Crystal record: HfTa2W3C6 (Pm)

This crystal was modelled from HfTa2Mo3C6 (Pm; itself made from TaC by substitution) by replacing Mo by W.

VASP relaxed the cell in PBEsol, with PBE PAW potentials (C, Hf_pv, Ta_pv, W_sv), a 520 eV cutoff, Gaussian smearing of 0.1 eV. A copy was also relaxed with the machine-learned potential PET-OMat-S.

Computing times, on virtual CPUs of a shared server
Method | k-points | One run
PBEsol (VASP) | 6×10×4 | not given
SCAN (GPAW) | 6×10×4 | 4.2 min on 8 CPUs
PET-OMat-S | n/a | under 1 s on 1 CPU
One run is the wall time to compute the 12-atom cell from scratch, at fixed geometry with those k-points, plus any analysis of its bands, orbitals and charges, which differs between methods.

The density of states is a broadened average over interpolated bands, and can be 20% or more from the value at the Fermi level itself. The formation energy's elemental references include diamond-cubic C.

The crystal is monoclinic (Pm). Its primitive cell in POSCAR format:
HfTa2W3C6
1.0
-0.0388 0 -5.3996
0 -3.1222 0
-7.6716 0 0.0027
C W Hf Ta
6 3 1 2
Direct
0.6564 0 0.8348
0.1693 0.5 0.8462
0.0068 0 0.4957
0.8364 0.5 0.1698
0.4966 0.5 0.4936
0.3354 0 0.1597
0.9743 0 0.9977
0.5177 0.5 0.0057
0.6751 0 0.3337
0.8305 0.5 0.6656
0.3313 0 0.67
0.1701 0.5 0.3274

Formation energy (eV/atom): PBEsol gives −0.327, PET-OMat-S gives −0.277
Volume per atom (Å³): PBEsol gives 10.78, PET-OMat-S gives 11.05
Bulk modulus (GPa): PET-OMat-S gives 313
Density of states within 0.4 eV of E_F (states/eV per atom): PBEsol gives 0.36

It has no band gap in PBEsol.

At 0 K, PET-OMat-S finds it unstable, with imaginary vibration in a supercell of 48 atoms (down to 77i cm⁻¹).